Relaxed structures: TiNiAgAl

In TiNiAgAl, every Ti atom was replaced by Hf or Ta. Each began in the structure of TiNiAgAl, and the atoms and the lattice relaxed within its symmetry.

TiNiAgAl (F-43m), unstable to distortion according to a learned potential, relaxed in vdW-DF3-opt1 (Quantum ESPRESSO):
{"group": "F-43m", "cell": {"a": 6.102}, "sites": [["Ag", "4b", 0, 0, 0.5], ["Al", "4d", 0.25, 0.25, 0.75], ["Ni", "4c", 0.25, 0.25, 0.25], ["Ti", "4a", 0, 0, 0]]}

TiNiAgAl (F-43m), unstable to distortion according to a learned potential, relaxed in HSE12 (our DFT code):
{"group": "F-43m", "cell": {"a": 6.115}, "sites": [["Ag", "4b", 0, 0, 0.5], ["Al", "4d", 0.25, 0.25, 0.75], ["Ni", "4c", 0.25, 0.25, 0.25], ["Ti", "4a", 0, 0, 0]]}

HfNiAgAl (F-43m), unstable to distortion according to a learned potential, relaxed in PBEsol (GPAW):
{"group": "F-43m", "cell": {"a": 6.261}, "sites": [["Ag", "4b", 0, 0, 0.5], ["Al", "4c", 0.25, 0.25, 0.25], ["Hf", "4a", 0, 0, 0], ["Ni", "4d", 0.25, 0.25, 0.75]]}

HfNiAgAl (F-43m), unstable to distortion according to a learned potential, relaxed in LDA (VASP):
{"group": "F-43m", "cell": {"a": 6.191}, "sites": [["Ag", "4b", 0, 0, 0.5], ["Al", "4c", 0.25, 0.25, 0.25], ["Hf", "4a", 0, 0, 0], ["Ni", "4d", 0.25, 0.25, 0.75]]}

HfNiAgAl (F-43m), unstable to distortion according to a learned potential, relaxed in HSE06 (our DFT code):
{"group": "F-43m", "cell": {"a": 6.311}, "sites": [["Ag", "4b", 0, 0, 0.5], ["Al", "4c", 0.25, 0.25, 0.25], ["Hf", "4a", 0, 0, 0], ["Ni", "4d", 0.25, 0.25, 0.75]]}

HfNiAgAl (F-43m), unstable to distortion according to a learned potential, relaxed in HSE12 (our DFT code):
{"group": "F-43m", "cell": {"a": 6.306}, "sites": [["Ag", "4b", 0, 0, 0.5], ["Al", "4d", 0.25, 0.25, 0.75], ["Hf", "4a", 0, 0, 0], ["Ni", "4c", 0.25, 0.25, 0.25]]}

TaNiAgAl (F-43m), relaxed in r2SCAN (our DFT code):
{"group": "F-43m", "cell": {"a": 6.185}, "sites": [["Ag", "4b", 0, 0, 0.5], ["Al", "4c", 0.25, 0.25, 0.25], ["Ni", "4d", 0.25, 0.25, 0.75], ["Ta", "4a", 0, 0, 0]]}

TaNiAgAl (F-43m), relaxed in PBEsol (GPAW):
{"group": "F-43m", "cell": {"a": 6.162}, "sites": [["Ag", "4b", 0, 0, 0.5], ["Al", "4d", 0.25, 0.25, 0.75], ["Ni", "4c", 0.25, 0.25, 0.25], ["Ta", "4a", 0, 0, 0]]}

TaNiAgAl (F-43m), relaxed in LDA (VASP):
{"group": "F-43m", "cell": {"a": 6.106}, "sites": [["Ag", "4b", 0, 0, 0.5], ["Al", "4d", 0.25, 0.25, 0.75], ["Ni", "4c", 0.25, 0.25, 0.25], ["Ta", "4a", 0, 0, 0]]}

TaNiAgAl (F-43m), relaxed in vdW-DF3-opt1 (Quantum ESPRESSO):
{"group": "F-43m", "cell": {"a": 6.172}, "sites": [["Ag", "4b", 0, 0, 0.5], ["Al", "4c", 0.25, 0.25, 0.25], ["Ni", "4d", 0.25, 0.25, 0.75], ["Ta", "4a", 0, 0, 0]]}

TaNiAgAl (F-43m), relaxed in HSE06 (our DFT code):
{"group": "F-43m", "cell": {"a": 6.192}, "sites": [["Ag", "4b", 0, 0, 0.5], ["Al", "4c", 0.25, 0.25, 0.25], ["Ni", "4d", 0.25, 0.25, 0.75], ["Ta", "4a", 0, 0, 0]]}

TaNiAgAl (F-43m), relaxed in HSE12 (our DFT code):
{"group": "F-43m", "cell": {"a": 6.185}, "sites": [["Ag", "4b", 0, 0, 0.5], ["Al", "4d", 0.25, 0.25, 0.75], ["Ni", "4c", 0.25, 0.25, 0.25], ["Ta", "4a", 0, 0, 0]]}

HfNiAgAl (F-43m), held on the lattice of TiNiAgAl, spin-polarized, relaxed in r2SCAN (our DFT code):
{"group": "F-43m", "cell": {"a": 6.12}, "sites": [["Ag", "4b", 0, 0, 0.5], ["Al", "4d", 0.25, 0.25, 0.75], ["Hf", "4a", 0, 0, 0], ["Ni", "4c", 0.25, 0.25, 0.25]]}

HfNiAgAl (F-43m), held on the lattice of TiNiAgAl, spin-polarized, relaxed in PBEsol (GPAW):
{"group": "F-43m", "cell": {"a": 6.088}, "sites": [["Ag", "4b", 0, 0, 0.5], ["Al", "4c", 0.25, 0.25, 0.25], ["Hf", "4a", 0, 0, 0], ["Ni", "4d", 0.25, 0.25, 0.75]]}

HfNiAgAl (F-43m), held on the lattice of TiNiAgAl, spin-polarized, relaxed in LDA (VASP):
{"group": "F-43m", "cell": {"a": 6.026}, "sites": [["Ag", "4b", 0, 0, 0.5], ["Al", "4c", 0.25, 0.25, 0.25], ["Hf", "4a", 0, 0, 0], ["Ni", "4d", 0.25, 0.25, 0.75]]}
